Relaxed structures: MgZnRh4O8

In MgZnRh4O8, every Rh atom was replaced by Co or Ir. Each began in the structure of MgZnRh4O8, and the atoms and the lattice relaxed within its symmetry.

MgZnRh4O8 (F-43m), relaxed in PBEsol (GPAW):
{"group": "F-43m", "cell": {"a": 8.545}, "sites": [["Mg", "4b", 0, 0, 0.5], ["O", "16e", 0.1149, 0.1149, 0.1149], ["O", "16e", 0.1356, 0.1356, 0.6356], ["Rh", "16e", 0.1252, 0.1252, 0.8748], ["Zn", "4c", 0.25, 0.25, 0.25]]}
